Tetragonal PtAu2Cu4 from first principles

The starting structure is a calculated one from the Alexandria database (agm003440387).

r2SCAN: meta-GGA DFT (our DFT code), gave the structure
HSE06: hybrid DFT (our DFT code), relaxed for itself
PBEsol: plane-wave DFT (our DFT code), relaxed for itself

Computing times, on virtual CPUs of a shared AMD EPYC server
Method | k-points | One run
r2SCAN (our DFT code) | 9×9×9 | 56 s on 1 CPU
PBEsol (our DFT code) | 9×9×9 | 37 s on 1 CPU
rMS-RPBEl (VASP) | 9×9×9 | not given
r2SCAN+SOC (our DFT code) | 9×9×9 | 62 s on 2 CPUs
HSE06 (our DFT code) | 7×7×7 | 33 s on 6 CPUs
One run is the wall time to compute the 7-atom cell from scratch, at fixed geometry with those k-points, plus any analysis of its bands, orbitals and charges, which differs between methods.

The resistivity is only the part that phonons cause in a perfect, ordered crystal, by the Boltzmann equation with harmonic phonons and no thermal expansion. In tests, half of 74 compounds measured 1.1 to 2 times r2SCAN's value, or 1.2 to 2.1 times PBEsol's, in part from their defects. A quarter measured more, carbides often several times as much, and a few about a third less than was computed. Spin-orbit coupling is left out, and can matter with Au or Pt: in tests with Ta, W, Re, Ir and Pt, leaving it out put the resistivity 4 to 36% low. The mean over directions is the inverse of the mean conductivity, and is near a polycrystal's value. HSE06 tends to make a metal's bands too wide and its moments too large, so a GGA is often nearer to measurement.

Formation energy (eV/atom): r2SCAN gives −0.021, HSE06 gives −0.051, PBEsol gives 0.019
Volume per atom (Å³): r2SCAN gives 15.19, HSE06 gives 15.54, PBEsol gives 14.91
Resistivity from phonons at 300 K (mean over directions), in μΩ cm: r2SCAN gives 6.04, PBEsol gives 5.83
Bulk modulus (GPa): PBEsol gives 164

It has no band gap in r2SCAN. It has none in HSE06 either. The force field EAM disagrees on the bulk modulus, giving 112 GPa.

At 0 K, r2SCAN finds no imaginary vibration in a supercell of 56 atoms.

data_PtAu2Cu4
_symmetry_space_group_name_H-M 'I4/mmm'
_symmetry_Int_Tables_number 139
_cell_length_a 5.457
_cell_length_b 5.457
_cell_length_c 7.139
_cell_angle_alpha 90
_cell_angle_beta 90
_cell_angle_gamma 90
loop_
_atom_site_label
_atom_site_fract_x
_atom_site_fract_y
_atom_site_fract_z
Cu1 0.25 0.25 0.25
Pt1 0 0 0
Au1 0 0.5 0